Relaxed structures from a DFT study of InAs (F-43m) with S on 6.25% of the As sites (1.1×10²¹ cm⁻³); periodic array of neutral dopants, at the undoped r2SCAN+rVV10 lattice

They can include metastable forms, forms that only their symmetry keeps from distorting, and reference structures, such as a clean host or a free molecule. Many lattices were held, and may come from another functional.

A doped cell (In16As15S), relaxed in r2SCAN on the undoped crystal's lattice:
{"group": "I-43m", "cell": {"a": 12.165}, "sites": [["As", "6b", 0, 0, 0.5], ["As", "24g", 0.0015, 0.2492, 0.2492], ["In", "8c", 0.1259, 0.1259, 0.8741], ["In", "24g", 0.124, 0.3745, 0.6255], ["S", "2a", 0, 0, 0]]}
